Relaxed structures: Ru4Rh

Films of Ru4Rh were cut with (0001), (10-10) or (10-11) faces. Each has the bulk's composition, and bare surfaces. Indices refer to the conventional cell of the ordered crystal (P-3m1). On the hexagonal axes of the simpler crystal in which Ru and Rh aren't told apart, (0001) is of the type {0001}, (10-10) is of the type {10-10} and (10-11) is of the type {50-51}. The in-plane lattice was held at the bulk's, and all atoms relaxed.

Ru4Rh (P-3m1), relaxed in r2SCAN:
{"group": "P-3m1", "cell": {"a": 2.704, "c": 21.378}, "sites": [["Rh", "2d", "1/3", "2/3", 0.052], ["Ru", "2d", "1/3", "2/3", 0.2504], ["Ru", "2d", "1/3", "2/3", 0.4504], ["Ru", "2d", "1/3", "2/3", 0.6496], ["Ru", "2d", "1/3", "2/3", 0.8478]]}

Ru4Rh (P-3m1), relaxed in PBEsol:
{"group": "P-3m1", "cell": {"a": 2.691, "c": 21.298}, "sites": [["Rh", "2d", "1/3", "2/3", 0.0518], ["Ru", "2d", "1/3", "2/3", 0.2503], ["Ru", "2d", "1/3", "2/3", 0.4503], ["Ru", "2d", "1/3", "2/3", 0.6496], ["Ru", "2d", "1/3", "2/3", 0.848]]}

The (0001) surface of Ru4Rh (P-3m1), 21.3 Å film, relaxed in r2SCAN:
10
Lattice="2.7043 0 0 -1.3522 2.342 0 0 0 32.0781" pbc="T T F"
Rh 0 1.561 6.478
Ru 1.352 0.781 8.607
Ru 0 1.561 10.699
Ru 1.352 0.781 12.84
Ru 0 1.561 14.982
Ru 1.352 0.781 17.096
Ru 0 1.561 19.238
Ru 1.352 0.781 21.379
Ru 0 1.561 23.471
Rh 1.352 0.781 25.6

The (0001) surface of Ru4Rh (P-3m1), 21.3 Å film, relaxed in PBEsol:
10
Lattice="2.6914 0 0 -1.3457 2.3308 0 0 0 32.0781" pbc="T T F"
Rh 0 1.554 6.512
Ru 1.346 0.777 8.63
Ru 0 1.554 10.716
Ru 1.346 0.777 12.851
Ru 0 1.554 14.985
Ru 1.346 0.777 17.093
Ru 0 1.554 19.227
Ru 1.346 0.777 21.362
Ru 0 1.554 23.448
Rh 1.346 0.777 25.566

The (10-10) surface of Ru4Rh (P-3m1), 9.3 Å film, relaxed in r2SCAN:
40
Lattice="2.7043 0 0 0 21.3785 0 0 0 20.7718" pbc="T T F"
Ru 1.352 3.249 6.602
Ru 1.352 7.498 6.627
Ru 1.352 11.756 6.607
Ru 1.352 16.039 6.611
Rh 1.352 20.251 6.634
Rh 0 1.099 7.198
Ru 0 5.346 7.246
Ru 0 9.638 7.261
Ru 0 13.893 7.27
Ru 0 18.134 7.288
Ru 0 3.247 8.793
Ru 0 7.494 8.814
Ru 0 11.749 8.814
Ru 0 16.025 8.823
Rh 0 20.283 8.895
Rh 1.352 1.129 9.59
Ru 1.352 5.349 9.56
Ru 1.352 9.633 9.569
Ru 1.352 13.887 9.564
Ru 1.352 18.107 9.579
Ru 1.352 3.272 11.193
Ru 1.352 7.492 11.207
Ru 1.352 11.746 11.203
Ru 1.352 16.029 11.211
Rh 1.352 20.25 11.182
Rh 0 1.096 11.876
Ru 0 5.353 11.949
Ru 0 9.629 11.957
Ru 0 13.884 11.958
Ru 0 18.131 11.979
Ru 0 3.245 13.484
Ru 0 7.486 13.502
Ru 0 11.74 13.511
Ru 0 16.032 13.526
Rh 0 20.28 13.573
Rh 1.352 1.128 14.138
Ru 1.352 13.881 14.145
Ru 1.352 5.339 14.161
Ru 1.352 9.622 14.165
Ru 1.352 18.13 14.17

The (10-10) surface of Ru4Rh (P-3m1), 9.3 Å film, relaxed in PBEsol:
40
Lattice="2.6914 0 0 0 21.2983 0 0 0 20.7718" pbc="T T F"
Ru 1.346 3.232 6.617
Ru 1.346 7.468 6.637
Ru 1.346 11.713 6.62
Ru 1.346 15.979 6.624
Rh 1.346 20.182 6.648
Rh 0 1.094 7.22
Ru 0 5.328 7.262
Ru 0 9.6 7.276
Ru 0 13.84 7.283
Ru 0 18.069 7.298
Ru 0 3.233 8.808
Ru 0 7.465 8.824
Ru 0 11.707 8.825
Ru 0 15.966 8.832
Rh 0 20.206 8.9
Rh 1.346 1.119 9.592
Ru 1.346 5.33 9.57
Ru 1.346 9.596 9.576
Ru 1.346 13.835 9.574
Ru 1.346 18.044 9.588
Ru 1.346 3.254 11.184
Ru 1.346 7.463 11.198
Ru 1.346 11.702 11.196
Ru 1.346 15.968 11.202
Rh 1.346 20.18 11.18
Rh 0 1.093 11.872
Ru 0 5.332 11.94
Ru 0 9.592 11.947
Ru 0 13.833 11.948
Ru 0 18.065 11.964
Ru 0 3.229 13.474
Ru 0 7.458 13.488
Ru 0 11.698 13.496
Ru 0 15.971 13.51
Rh 0 20.205 13.552
Rh 1.346 1.116 14.123
Ru 1.346 5.32 14.148
Ru 1.346 13.83 14.135
Ru 1.346 9.585 14.152
Ru 1.346 18.066 14.154

The (10-11) surface of Ru4Rh (P-3m1), 9.3 Å film, relaxed in r2SCAN:
40
Lattice="2.7043 0 0 -1.3522 21.5064 0 0 0 21.8813" pbc="T T F"
Ru 0 16.27 6.594
Rh 0 1.394 6.683
Ru 0 12.034 7.075
Ru 1.352 18.392 7.12
Ru 0 7.794 7.538
Ru 1.352 14.234 7.511
Ru 0 3.554 7.954
Ru 1.352 9.985 7.957
Rh 1.352 20.767 8.291
Ru 1.352 5.694 8.391
Ru 1.352 16.541 8.81
Rh 1.352 1.496 8.932
Ru 1.352 12.259 9.261
Ru 0 18.74 9.313
Ru 1.352 8.025 9.712
Ru 0 14.49 9.791
Ru 1.352 3.826 10.18
Ru 0 10.242 10.242
Ru 0 5.985 10.708
Rh 0 20.981 10.675
Rh 0 1.799 11.207
Ru 0 16.796 11.173
Ru 0 12.539 11.639
Ru 1.352 18.954 11.702
Ru 0 8.29 12.091
Ru 1.352 14.755 12.169
Ru 0 4.041 12.568
Ru 1.352 10.521 12.621
Rh 1.352 21.284 12.949
Ru 1.352 6.239 13.071
Ru 1.352 17.087 13.49
Rh 1.352 2.013 13.59
Ru 1.352 12.795 13.925
Ru 0 19.227 13.927
Ru 0 14.987 14.343
Ru 1.352 8.546 14.371
Ru 1.352 4.388 14.761
Ru 0 10.747 14.806
Rh 0 21.386 15.198
Ru 0 6.511 15.288

The (10-11) surface of Ru4Rh (P-3m1), 9.3 Å film, relaxed in PBEsol:
40
Lattice="2.6914 0 0 -1.3457 21.4254 0 0 0 21.8813" pbc="T T F"
Ru 0 16.209 6.613
Rh 0 1.374 6.702
Ru 0 11.989 7.089
Ru 1.346 18.327 7.137
Ru 0 7.763 7.549
Ru 1.346 14.181 7.526
Ru 0 3.536 7.964
Ru 1.346 9.948 7.971
Rh 1.346 20.691 8.31
Ru 1.346 5.676 8.404
Ru 1.346 16.478 8.823
Rh 1.346 1.492 8.941
Ru 1.346 12.216 9.272
Ru 0 18.67 9.325
Ru 1.346 7.996 9.721
Ru 0 14.436 9.801
Ru 1.346 3.81 10.187
Ru 0 10.204 10.25
Ru 0 5.963 10.712
Rh 0 20.906 10.673
Rh 0 1.788 11.208
Ru 0 16.732 11.169
Ru 0 12.491 11.632
Ru 1.346 18.885 11.695
Ru 0 8.259 12.081
Ru 1.346 14.698 12.16
Ru 0 4.024 12.556
Ru 1.346 10.479 12.61
Rh 1.346 21.202 12.94
Ru 1.346 6.217 13.058
Ru 1.346 17.019 13.477
Rh 1.346 2.004 13.572
Ru 1.346 12.747 13.91
Ru 0 19.159 13.917
Ru 0 14.932 14.332
Ru 1.346 8.514 14.356
Ru 1.346 4.368 14.745
Ru 0 10.705 14.793
Rh 0 21.321 15.179
Ru 0 6.485 15.268
